Relaxed structures: La2Zr2O7

In La2Zr2O7, one La atom in 8 was replaced by Sc or Ti. All runs used one cell of 44 atoms, in which the atoms and the lattice relaxed.

Sc substituting for La in La2Zr2O7 (Fd-3m), 1 in 8, relaxed in PBEsol (doubtful: the result may have an error that comes from the set-up or the analysis):
44
Lattice="-5.3834 0.0133 5.3735 -5.3279 0.0556 -5.318 0.0689 -10.7034 0.0423" pbc="T T T"
La -6.534 -6.536 -3.885
O -5.286 -10.636 -3.082
O -4.787 -7.976 -2.638
O -7.938 -7.904 -2.615
O -6.009 -2.502 -2.549
O -5.388 -5.362 -2.013
La -4.093 -1.402 -1.41
Zr -1.287 -9.382 -1.283
La -6.627 -9.322 -1.286
Zr -3.924 -6.634 -1.3
Zr -6.684 -3.949 -1.321
La -1.241 -3.912 -1.229
O -2.588 -7.982 -0.444
O -8.156 -2.763 -0.275
O -0.162 -1.993 -0.129
O -2.259 -10.644 0.049
O -2.976 -5.304 0.016
O -5.371 -3.106 0.05
O -8.43 0.024 0.049
O -5.373 -0.025 -0.015
O -10.631 -8.408 0.074
O -5.266 -7.532 0.062
O -7.536 -5.318 0.079
O -10.412 -5.09 0.251
O -2.717 -2.654 0.43
O -7.96 -8.003 0.489
Sc -8.811 -4.233 1.216
La -3.936 -9.352 1.346
Zr -4.006 -4.014 1.347
Zr -1.414 -1.286 1.326
Zr -9.307 -9.322 1.409
Zr -6.616 -6.709 1.4
La -6.738 -1.319 1.377
O -5.336 -5.334 2.305
O -8.077 -5.725 2.607
O -8.109 -2.843 2.604
O -7.994 -10.271 2.739
O -5.786 -8.006 2.746
O -2.681 -4.925 2.688
O -4.855 -2.684 2.7
O -2.732 -0.349 2.681
O -5.388 0.012 3.129
Zr -4.044 -1.322 4.034
La -4.012 -6.681 4.052

Sc substituting for La in La2Zr2O7 (Fd-3m), 1 in 8, relaxed in r2SCAN (doubtful: the result may have an error that comes from the set-up or the analysis):
44
Lattice="-5.4189 0.013 5.4094 -5.3655 0.0518 -5.3561 0.0648 -10.7773 0.0388" pbc="T T T"
La -6.585 -6.585 -3.92
O -5.327 -10.712 -3.124
O -2.634 -10.343 -2.655
O -4.814 -8.035 -2.66
O -7.997 -7.966 -2.641
O -6.056 -2.522 -2.566
O -5.428 -5.399 -2.03
La -4.118 -1.415 -1.422
La -6.676 -9.391 -1.3
Zr -1.3 -9.444 -1.296
Zr -3.958 -6.679 -1.314
Zr -6.727 -3.981 -1.335
La -1.253 -3.943 -1.239
O -2.608 -8.034 -0.467
O -8.211 -2.785 -0.289
O -0.162 -2.013 -0.124
O -2.259 -10.715 0.048
O -3.019 -5.34 0.013
O -5.409 -3.145 0.046
O -8.509 0.021 0.047
O -5.408 -0.027 -0.015
O -10.707 -8.481 0.07
O -5.306 -7.575 0.06
O -7.581 -5.354 0.078
O -10.48 -5.129 0.251
O -2.736 -2.671 0.446
O -8.017 -8.06 0.503
Sc -8.867 -4.266 1.216
Zr -1.419 -1.298 1.336
Zr -9.375 -9.388 1.414
La -3.966 -9.423 1.354
Zr -6.663 -6.756 1.405
Zr -4.036 -4.037 1.357
La -6.786 -1.332 1.382
O -5.374 -5.373 2.303
O -8.137 -5.775 2.619
O -8.168 -2.869 2.612
O -2.7 -4.941 2.706
O -4.883 -2.701 2.719
O -2.749 -0.375 2.703
O -5.841 -8.06 2.76
O -5.424 0.013 3.163
La -4.038 -6.726 4.074
Zr -4.077 -1.333 4.066

Ti substituting for La in La2Zr2O7 (Fd-3m), 1 in 8, spin-polarized, relaxed in HSE06 (doubtful: the result may have an error that comes from the set-up or the analysis):
44
Lattice="-5.4075 0.0233 5.3981 -5.3413 0.0595 -5.3318 0.0828 -10.7367 0.0362" pbc="T T T"
La -6.528 -6.527 -3.881
O -5.301 -10.662 -3.092
O -2.615 -10.32 -2.628
O -4.764 -7.986 -2.642
O -7.946 -7.91 -2.617
O -6.104 -2.475 -2.502
O -5.444 -5.393 -1.95
La -4.127 -1.406 -1.401
Zr -1.29 -9.399 -1.28
La -6.648 -9.345 -1.28
Zr -3.936 -6.636 -1.298
Zr -6.723 -3.964 -1.294
La -9.349 -6.612 -1.241
La -1.221 -3.911 -1.202
O -2.585 -7.981 -0.478
O -8.228 -2.807 -0.207
O -0.196 -1.963 -0.124
O -2.992 -5.301 0.013
O -5.404 -0.022 0.004
O -2.255 -10.647 0.077
O -10.655 -8.445 0.09
O -5.267 -7.525 0.078
O -7.581 -5.373 0.058
O -5.405 -3.122 0.072
O -8.483 0.017 0.078
O -10.401 -5.073 0.269
O -7.966 -8.043 0.531
O -2.742 -2.644 0.451
Ti -8.739 -4.227 1.256
La -3.946 -9.373 1.369
Zr -9.334 -9.342 1.434
Zr -6.629 -6.718 1.401
Zr -4.023 -4.014 1.362
La -6.781 -1.321 1.397
Zr -1.442 -1.276 1.35
O -5.357 -5.342 2.301
O -8.139 -5.675 2.579
O -8.172 -2.869 2.614
O -2.69 -4.906 2.694
O -4.858 -2.687 2.734
O -2.763 -0.35 2.714
O -5.842 -8.015 2.763
O -5.417 0.026 3.173
Zr -4.091 -1.31 4.071

Ti substituting for La in La2Zr2O7 (Fd-3m), 1 in 8, spin-polarized, relaxed in PBEsol (doubtful: the result may have an error that comes from the set-up or the analysis):
44
Lattice="-5.3853 0.0207 5.3738 -5.3151 0.0661 -5.3035 0.0868 -10.6913 0.0454" pbc="T T T"
La -6.502 -6.501 -3.87
O -5.272 -10.61 -3.053
O -2.796 -2.899 -2.779
O -2.597 -10.289 -2.606
O -4.745 -7.956 -2.619
O -7.91 -7.859 -2.585
O -6.078 -2.455 -2.492
O -5.414 -5.37 -1.939
La -4.097 -1.387 -1.386
Zr -1.28 -9.367 -1.26
La -6.609 -9.297 -1.262
Zr -3.908 -6.61 -1.289
Zr -6.683 -3.943 -1.292
La -9.3 -6.568 -1.209
La -1.214 -3.899 -1.211
O -2.566 -7.949 -0.437
O -8.202 -2.808 -0.181
O -0.201 -1.942 -0.138
O -2.944 -5.28 0.014
O -5.386 -0.021 0.013
O -2.277 -10.61 0.073
O -10.605 -8.389 0.105
O -5.24 -7.498 0.084
O -7.539 -5.343 0.068
O -5.382 -3.088 0.076
O -8.414 0.015 0.081
O -10.333 -4.999 0.337
O -2.732 -2.639 0.434
O -7.931 -7.999 0.523
Ti -8.69 -4.209 1.241
Zr -4.004 -4.007 1.35
Zr -1.442 -1.267 1.338
Zr -9.282 -9.307 1.435
La -3.939 -9.326 1.383
Zr -6.589 -6.689 1.411
La -6.744 -1.334 1.398
O -5.338 -5.315 2.334
O -8.112 -5.642 2.565
O -2.684 -4.908 2.686
O -4.837 -2.68 2.718
O -2.754 -0.317 2.695
O -5.793 -7.992 2.759
O -5.391 0.022 3.146
Zr -4.061 -1.305 4.046

Ti substituting for La in La2Zr2O7 (Fd-3m), 1 in 8, spin-polarized, relaxed in r2SCAN (doubtful: the result may have an error that comes from the set-up or the analysis):
44
Lattice="-5.4224 0.0232 5.4117 -5.3552 0.06 -5.3444 0.0831 -10.7671 0.0368" pbc="T T T"
La -6.546 -6.549 -3.903
O -5.316 -10.69 -3.097
O -2.791 -2.909 -2.794
O -2.622 -10.352 -2.632
O -4.774 -8.012 -2.647
O -7.967 -7.929 -2.622
O -6.128 -2.479 -2.507
O -5.454 -5.404 -1.96
La -4.132 -1.407 -1.401
La -6.663 -9.369 -1.283
Zr -1.294 -9.428 -1.28
Zr -3.944 -6.653 -1.304
Zr -6.738 -3.978 -1.3
La -9.371 -6.627 -1.237
La -1.22 -3.929 -1.211
O -2.588 -8 -0.473
O -8.257 -2.825 -0.195
O -0.197 -1.965 -0.127
O -2.994 -5.316 0.01
O -5.421 -0.023 0.009
O -2.272 -10.68 0.073
O -10.685 -8.467 0.094
O -5.282 -7.541 0.076
O -7.596 -5.389 0.057
O -5.421 -3.128 0.073
O -8.498 0.013 0.08
O -10.423 -5.077 0.283
O -7.989 -8.064 0.531
O -2.751 -2.652 0.45
Ti -8.756 -4.233 1.259
Zr -9.356 -9.372 1.438
La -3.964 -9.395 1.38
Zr -6.646 -6.736 1.406
Zr -4.033 -4.028 1.363
La -6.795 -1.334 1.405
Zr -1.448 -1.279 1.352
O -5.375 -5.355 2.317
O -8.167 -5.687 2.58
O -2.7 -4.924 2.7
O -4.869 -2.695 2.739
O -2.773 -0.344 2.719
O -5.855 -8.043 2.767
O -5.43 0.024 3.183
Zr -4.097 -1.314 4.082
